CoReAs2 (P63/mmc)

This crystal was modelled from CoWP2 (P63/mmc) by replacing P by As, then replacing W by Re.

Method
Structure relaxed by r2SCAN in our DFT code. Also run on that structure: RPA@r2SCAN (VASP). Relaxed separately: the hybrid HSE06 (our DFT code) and PBEsol (our DFT code).

Computing times, on virtual CPUs of a shared AMD EPYC server
Method | k-points | One run
r2SCAN (our DFT code) | 13×13×4 | 60 s on 1 CPU
r2SCAN (VASP) | 13×13×4 | not given
PBEsol (our DFT code) | 13×13×4 | 37 s on 1 CPU
rSCAN (GPAW) | 13×13×4 | not given
r2SCAN-L (VASP) | 13×13×4 | not given
HSE06 (our DFT code) | 11×11×3 | 28 s on 8 CPUs
HSE12s (our DFT code) | 11×11×3 | 33 s on 8 CPUs
RPA@r2SCAN (VASP) | n/a | not given
PBEsol+DMFT (w2dynamics) | 16×16×4 | not given
One run is the wall time to compute the 8-atom cell from scratch, at fixed geometry with those k-points, plus any analysis of its bands, orbitals and charges, which differs between methods. The RPA's time for a cell covers about twenty starts of its program, on the primitive cell and several k-meshes, which count as one run. DMFT's k-points and times are for primitive cells, which can have fewer atoms, and one run covers its bands and all the iterations of its loop.

The properties listed below are for a state with no moment on Co. The RPA's numerical error is about 5 meV per atom in a crystal with a clear gap and 15 in one without, or at times three times that, so it doesn't resolve smaller differences. Its formation energies count from magnetic elements whose own energies can be 0.1 to 0.2 eV per atom off. HSE06 tends to make a metal's bands too wide and its moments too large, so a GGA is often nearer to measurement. The density of states is a broadened average over interpolated bands, and can be 20% or more from the value at the Fermi level itself.

Structure
Hexagonal, P63/mmc (No. 194), with a = 3.488 Å, c = 11.165 Å
As 4f (1/3, 2/3, 0.1125)
Co 2a (0, 0, 0)
Re 2b (0, 0, 1/4)

Properties
Property | r2SCAN | HSE06 | PBEsol | RPA@r2SCAN
Formation energy (eV/atom) | 0.027 | 0.038 | −0.044 | 0.016
Volume per atom (Å³) | 14.70 | 14.38 | 14.47 | n/a
Bulk modulus (GPa) | 190 | 202 | 199 | n/a
Density of states at E_F (states/eV per atom) | 0.62 | 0.37 | 0.65 | n/a
Shear modulus (GPa) | 55 | 67 | 57 | n/a
Highest phonon at Γ (cm⁻¹) | n/a | 284 | 269 | n/a

It has no band gap in r2SCAN, and the states at the Fermi level are mainly Re d and Co d. It has none in HSE06 or HSE12s either. Dynamical mean-field theory (PBEsol+DMFT in w2dynamics; U = 7.3 eV and J = 0.88 eV on Co d; a static U of 2 eV on As p) describes the paramagnet at 600 K. Such results depend on U and J, and some true Mott insulators stay metals. The paramagnet is a Fermi liquid. It has a mass enhancement of 1.1 and no large unscreened d moment.

Stability
At 0 K, PBEsol finds no imaginary vibration at the zone centre, though the machine-learned potential MACE-MPA-0 finds it unstable, with imaginary vibration in a supercell of 32 atoms (down to 111i cm⁻¹). In r2SCAN it is unstable against its elements.